Orthorhombic AuAg2Sn from first principles

The starting structure is that of Ag3Sn (P-6m2), with 1/3 of the Ag replaced by Au in one ordered arrangement.

How was it computed?
VASP relaxed the cell in PBEsol, with PBE PAW potentials (Ag, Sn_d, Au), a 450 eV cutoff, Gaussian smearing of 0.1 eV. A copy was also relaxed with the machine-learned potential PET-OMAD-S.

Computing times, on virtual CPUs of a shared server
Method | k-points | One run
PBEsol (VASP) | 13×4×7 | 4.8 min on 1 CPU
SCAN (VASP) | 13×4×7 | 3.1 min on 4 CPUs
PET-OMAD-S | n/a | under 1 s on 1 CPU
One run is the wall time to compute the 8-atom cell from scratch, at fixed geometry with those k-points, plus any analysis of its bands, orbitals and charges, which differs between methods.

The density of states is a broadened average over interpolated bands, and can be 20% or more from the value at the Fermi level itself. The k-mesh alone can make changes of about 3% in the density of states, so its trend here is hardly resolved.

What does the calculation predict?
Method | Formation energy (eV/atom) | Volume per atom (Å³) | Bulk modulus (GPa) | Density of states at E_F (states/eV per atom)
PBEsol | 0.040 | 18.81 | n/a | 0.29
PET-OMAD-S | 0.054 | 18.77 | 96 | n/a

It has no band gap in PBEsol.

What is known of its stability?
At 0 K, PET-OMAD-S finds no imaginary vibration in a supercell of 64 atoms. In PBEsol it is unstable against its elements.

Where are the atoms?
The crystal is orthorhombic (Pmm2). Its primitive cell in extended XYZ format, in Å:
8
Lattice="0 3.0137 0 0 0 9.3596 5.3356 0 0" pbc="T T T"
Ag 5.334 0 4.68
Ag 2.636 1.507 4.68
Ag 3.57 0 2.472
Ag 3.57 0 6.887
Sn 5.331 0 0
Sn 2.649 1.507 0
Au 0.905 1.507 2.437
Au 0.905 1.507 6.922